Relaxed structures: Cd4HgSeTe4

A uniaxial stress strained Cd4HgSeTe4 along [110]. Positive strain is tensile. Indices refer to the conventional cell of the ordered crystal (I-4). The atoms and the rest of the lattice relaxed, so that the only stress is the imposed one.

Cd4HgSeTe4 (I-4), relaxed in HSE06:
{"group": "I-4", "cell": {"a": 10.241, "c": 6.48}, "sites": [["Cd", "8g", 0.0954, 0.8074, 0.764], ["Hg", "2c", 0, 0.5, 0.25], ["Se", "2a", 0, 0, 0], ["Te", "8g", 0.1008, 0.2966, 0.5]]}

Cd4HgSeTe4 (I-4), relaxed in r2SCAN0+SOC:
{"group": "I-4", "cell": {"a": 10.176, "c": 6.438}, "sites": [["Cd", "8g", 0.0953, 0.8072, 0.7644], ["Hg", "2c", 0, 0.5, 0.25], ["Se", "2a", 0, 0, 0], ["Te", "8g", 0.1005, 0.2969, 0.4991]]}

Cd4HgSeTe4 (I-4), -2.4% uniaxial strain along [110], relaxed in HSE06:
{"group": "C2", "cell": {"a": 14.135, "b": 6.561, "c": 10.071, "beta": 133.74}, "sites": [["Cd", "4c", 0.0953, 0.7655, 0.2879], ["Cd", "4c", 0.1928, 0.2374, 0.0976], ["Hg", "2b", 0, 0.2512, 0.5], ["Se", "2a", 0, 0.9988, 0], ["Te", "4c", 0.1005, 0.4984, 0.8041], ["Te", "4c", 0.2037, 0.9987, 0.6026]]}

Cd4HgSeTe4 (I-4), -2.4% uniaxial strain along [110], relaxed in PBEsol:
{"group": "C2", "cell": {"a": 13.987, "b": 6.495, "c": 9.965, "beta": 133.72}, "sites": [["Cd", "4c", 0.0951, 0.7658, 0.2876], ["Cd", "4c", 0.1928, 0.2373, 0.0978], ["Hg", "2b", 0, 0.2512, 0.5], ["Se", "2a", 0, 0.9988, 0], ["Te", "4c", 0.1007, 0.4988, 0.8049], ["Te", "4c", 0.2042, 0.9981, 0.6028]]}

Cd4HgSeTe4 (I-4), -2.4% uniaxial strain along [110], relaxed in r2SCAN:
{"group": "C2", "cell": {"a": 14.128, "b": 6.56, "c": 10.062, "beta": 133.71}, "sites": [["Cd", "4c", 0.0952, 0.7659, 0.2876], ["Cd", "4c", 0.1926, 0.237, 0.0978], ["Hg", "2b", 0, 0.2515, 0.5], ["Se", "2a", 0, 0.9987, 0], ["Te", "4c", 0.1009, 0.4989, 0.8051], ["Te", "4c", 0.2041, 0.9982, 0.6028]]}

Cd4HgSeTe4 (I-4), -2.4% uniaxial strain along [110], relaxed in r2SCAN0+SOC:
{"group": "C2", "cell": {"a": 14.046, "b": 6.522, "c": 10.006, "beta": 133.72}, "sites": [["Cd", "4c", 0.0952, 0.7658, 0.288], ["Cd", "4c", 0.193, 0.2371, 0.098], ["Hg", "2b", 0, 0.2516, 0.5], ["Se", "2a", 0, 0.9986, 0], ["Te", "4c", 0.1003, 0.4974, 0.8036], ["Te", "4c", 0.2032, 0.9995, 0.6024]]}

Cd4HgSeTe4 (I-4), -1.2% uniaxial strain along [110], relaxed in HSE06:
{"group": "C2", "cell": {"a": 14.309, "b": 6.521, "c": 10.158, "beta": 134.39}, "sites": [["Cd", "4c", 0.0954, 0.7648, 0.2879], ["Cd", "4c", 0.1927, 0.2367, 0.0974], ["Hg", "2b", 0, 0.2507, 0.5], ["Se", "2a", 0, 0.9994, 0], ["Te", "4c", 0.1007, 0.4992, 0.8042], ["Te", "4c", 0.2035, 0.9993, 0.6026]]}

Cd4HgSeTe4 (I-4), -1.2% uniaxial strain along [110], relaxed in PBEsol:
{"group": "C2", "cell": {"a": 14.158, "b": 6.454, "c": 10.05, "beta": 134.39}, "sites": [["Cd", "4c", 0.0952, 0.765, 0.2877], ["Cd", "4c", 0.1927, 0.2365, 0.0976], ["Hg", "2b", 0, 0.2507, 0.5], ["Se", "2a", 0, 0.9994, 0], ["Te", "4c", 0.1009, 0.4996, 0.8049], ["Te", "4c", 0.2041, 0.9988, 0.6029]]}

Cd4HgSeTe4 (I-4), -1.2% uniaxial strain along [110], relaxed in r2SCAN:
{"group": "C2", "cell": {"a": 14.301, "b": 6.518, "c": 10.15, "beta": 134.38}, "sites": [["Cd", "4c", 0.0952, 0.7652, 0.2876], ["Cd", "4c", 0.1926, 0.2363, 0.0975], ["Hg", "2b", 0, 0.2507, 0.5], ["Se", "2a", 0, 0.9993, 0], ["Te", "4c", 0.1009, 0.4997, 0.8051], ["Te", "4c", 0.204, 0.9988, 0.6028]]}

Cd4HgSeTe4 (I-4), -1.2% uniaxial strain along [110], relaxed in r2SCAN0+SOC:
{"group": "C2", "cell": {"a": 14.219, "b": 6.48, "c": 10.093, "beta": 134.38}, "sites": [["Cd", "4c", 0.0952, 0.7651, 0.288], ["Cd", "4c", 0.1929, 0.2364, 0.0977], ["Hg", "2b", 0, 0.2507, 0.5], ["Se", "2a", 0, 0.9993, 0], ["Te", "4c", 0.1004, 0.4983, 0.8035], ["Te", "4c", 0.2031, 0.0002, 0.6025]]}

Cd4HgSeTe4 (I-4), +1.2% uniaxial strain along [110], relaxed in HSE06:
{"group": "C2", "cell": {"a": 14.451, "b": 6.438, "c": 10.261, "beta": 134.43}, "sites": [["Cd", "4c", 0.0955, 0.2353, 0.288], ["Cd", "4c", 0.1926, 0.7632, 0.0971], ["Hg", "2b", 0, 0.7494, 0.5], ["Se", "2a", 0, 0.0006, 0], ["Te", "4c", 0.1006, 0.5006, 0.8039], ["Te", "4c", 0.2034, 0.0009, 0.6025]]}

Cd4HgSeTe4 (I-4), +1.2% uniaxial strain along [110], relaxed in PBEsol:
{"group": "C2", "cell": {"a": 14.298, "b": 6.369, "c": 10.152, "beta": 134.42}, "sites": [["Cd", "4c", 0.0954, 0.235, 0.2878], ["Cd", "4c", 0.1925, 0.7633, 0.0972], ["Hg", "2b", 0, 0.7494, 0.5], ["Se", "2a", 0, 0.0006, 0], ["Te", "4c", 0.1008, 0.5001, 0.8046], ["Te", "4c", 0.2039, 0.0016, 0.6027]]}

Cd4HgSeTe4 (I-4), +1.2% uniaxial strain along [110], relaxed in r2SCAN:
{"group": "C2", "cell": {"a": 14.443, "b": 6.431, "c": 10.254, "beta": 134.42}, "sites": [["Cd", "4c", 0.0954, 0.2347, 0.2877], ["Cd", "4c", 0.1925, 0.7637, 0.0972], ["Hg", "2b", 0, 0.7493, 0.5], ["Se", "2a", 0, 0.0007, 0], ["Te", "4c", 0.1009, 0.5001, 0.8048], ["Te", "4c", 0.2039, 0.0015, 0.6028]]}

Cd4HgSeTe4 (I-4), +1.2% uniaxial strain along [110], relaxed in r2SCAN0+SOC:
{"group": "C2", "cell": {"a": 14.36, "b": 6.396, "c": 10.196, "beta": 134.42}, "sites": [["Cd", "4c", 0.0955, 0.2348, 0.2881], ["Cd", "4c", 0.1928, 0.7636, 0.0974], ["Hg", "2b", 0, 0.7493, 0.5], ["Se", "2a", 0, 0.0007, 0], ["Te", "4c", 0.1003, 0.5015, 0.8032], ["Te", "4c", 0.203, 0.0001, 0.6025]]}

Cd4HgSeTe4 (I-4), +2.4% uniaxial strain along [110], relaxed in HSE06:
{"group": "C2", "cell": {"a": 14.423, "b": 6.396, "c": 10.288, "beta": 133.89}, "sites": [["Cd", "4c", 0.0956, 0.2345, 0.288], ["Cd", "4c", 0.1926, 0.7623, 0.097], ["Hg", "2b", 0, 0.7489, 0.5], ["Se", "2a", 0, 0.0012, 0], ["Te", "4c", 0.1005, 0.5013, 0.8037], ["Te", "4c", 0.2033, 0.0018, 0.6023]]}

Cd4HgSeTe4 (I-4), +2.4% uniaxial strain along [110], relaxed in PBEsol:
{"group": "C2", "cell": {"a": 14.269, "b": 6.325, "c": 10.176, "beta": 133.87}, "sites": [["Cd", "4c", 0.0955, 0.2342, 0.2877], ["Cd", "4c", 0.1925, 0.7624, 0.097], ["Hg", "2b", 0, 0.7489, 0.5], ["Se", "2a", 0, 0.0012, 0], ["Te", "4c", 0.1007, 0.5008, 0.8043], ["Te", "4c", 0.2038, 0.0026, 0.6025]]}

Cd4HgSeTe4 (I-4), +2.4% uniaxial strain along [110], relaxed in r2SCAN:
{"group": "C2", "cell": {"a": 14.416, "b": 6.387, "c": 10.281, "beta": 133.88}, "sites": [["Cd", "4c", 0.0955, 0.2339, 0.2877], ["Cd", "4c", 0.1924, 0.7628, 0.097], ["Hg", "2b", 0, 0.7487, 0.5], ["Se", "2a", 0, 0.0013, 0], ["Te", "4c", 0.1007, 0.5008, 0.8045], ["Te", "4c", 0.2039, 0.0025, 0.6027]]}

Cd4HgSeTe4 (I-4), +2.4% uniaxial strain along [110], relaxed in r2SCAN0+SOC:
{"group": "C2", "cell": {"a": 14.332, "b": 6.352, "c": 10.222, "beta": 133.88}, "sites": [["Cd", "4c", 0.0956, 0.2339, 0.2882], ["Cd", "4c", 0.1928, 0.7628, 0.0972], ["Hg", "2b", 0, 0.7487, 0.5], ["Se", "2a", 0, 0.0014, 0], ["Te", "4c", 0.1001, 0.5022, 0.803], ["Te", "4c", 0.2029, 0.001, 0.6024]]}

Cd4HgSeTe4 (I-4), +2.4% uniaxial strain along [110], other dimensions held, relaxed in HSE06:
{"group": "C2", "cell": {"a": 14.483, "b": 6.48, "c": 10.364, "beta": 134.32}, "sites": [["Cd", "4c", 0.0956, 0.2382, 0.903], ["Cd", "4c", 0.1924, 0.7654, 0.2879], ["Hg", "2b", 0, 0.7513, 0.5], ["Se", "2a", 0, 0.9986, 0], ["Te", "4c", 0.101, 0.4981, 0.3977], ["Te", "4c", 0.2031, 0.9983, 0.8036]]}

Cd4HgSeTe4 (I-4), +2.4% uniaxial strain along [110], other dimensions held, relaxed in PBEsol:
{"group": "C2", "cell": {"a": 14.33, "b": 6.412, "c": 10.255, "beta": 134.32}, "sites": [["Cd", "4c", 0.0954, 0.2382, 0.9029], ["Cd", "4c", 0.1922, 0.7657, 0.2876], ["Hg", "2b", 0, 0.7513, 0.5], ["Se", "2a", 0, 0.9986, 0], ["Te", "4c", 0.1013, 0.4974, 0.3976], ["Te", "4c", 0.2035, 0.9988, 0.8043]]}

Cd4HgSeTe4 (I-4), +2.4% uniaxial strain along [110], other dimensions held, relaxed in r2SCAN:
{"group": "C2", "cell": {"a": 14.475, "b": 6.475, "c": 10.359, "beta": 134.32}, "sites": [["Cd", "4c", 0.0954, 0.2377, 0.903], ["Cd", "4c", 0.1922, 0.766, 0.2876], ["Hg", "2b", 0, 0.7514, 0.5], ["Se", "2a", 0, 0.9985, 0], ["Te", "4c", 0.1013, 0.4975, 0.3974], ["Te", "4c", 0.2037, 0.9988, 0.8045]]}

Cd4HgSeTe4 (I-4), +2.4% uniaxial strain along [110], other dimensions held, relaxed in r2SCAN0+SOC:
{"group": "C2", "cell": {"a": 14.391, "b": 6.438, "c": 10.299, "beta": 134.32}, "sites": [["Cd", "4c", 0.0955, 0.2377, 0.9028], ["Cd", "4c", 0.1926, 0.766, 0.2881], ["Hg", "2b", 0, 0.7515, 0.5], ["Se", "2a", 0, 0.9984, 0], ["Te", "4c", 0.1006, 0.499, 0.3977], ["Te", "4c", 0.2027, 0.9974, 0.8029]]}
